Relaxed structures: RbScO2

In RbScO2, every Sc atom was replaced by Y, La or Lu. Each began in the structure of RbScO2, and the atoms and the lattice relaxed within its symmetry.

RbYO2 (R-3m), relaxed in optB88-vdW (CP2K):
{"group": "R-3m", "cell": {"a": 3.494, "c": 19.479}, "sites": [["O", "6c", 0, 0, 0.2254], ["Rb", "3a", 0, 0, 0], ["Y", "3b", 0, 0, 0.5]]}

RbLaO2 (R-3m), relaxed in optB88-vdW (CP2K):
{"group": "R-3m", "cell": {"a": 3.753, "c": 19.622}, "sites": [["La", "3b", 0, 0, 0.5], ["O", "6c", 0, 0, 0.2282], ["Rb", "3a", 0, 0, 0]]}

RbLuO2 (R-3m), relaxed in PBEsol (VASP):
{"group": "R-3m", "cell": {"a": 3.391, "c": 19.308}, "sites": [["Lu", "3b", 0, 0, 0.5], ["O", "6c", 0, 0, 0.2251], ["Rb", "3a", 0, 0, 0]]}

RbLuO2 (R-3m), relaxed in optB88-vdW (CP2K):
{"group": "R-3m", "cell": {"a": 3.417, "c": 19.402}, "sites": [["Lu", "3b", 0, 0, 0.5], ["O", "6c", 0, 0, 0.225], ["Rb", "3a", 0, 0, 0]]}

RbLuO2 (R-3m), held on the lattice of RbScO2, relaxed in PBEsol (VASP):
{"group": "R-3m", "cell": {"a": 3.24, "c": 19.052}, "sites": [["Lu", "3b", 0, 0, 0.5], ["O", "6c", 0, 0, 0.2276], ["Rb", "3a", 0, 0, 0]]}

RbLuO2 (R-3m), held on the lattice of RbScO2, relaxed in optB88-vdW (CP2K):
{"group": "R-3m", "cell": {"a": 3.267, "c": 19.194}, "sites": [["Lu", "3b", 0, 0, 0.5], ["O", "6c", 0, 0, 0.2272], ["Rb", "3a", 0, 0, 0]]}
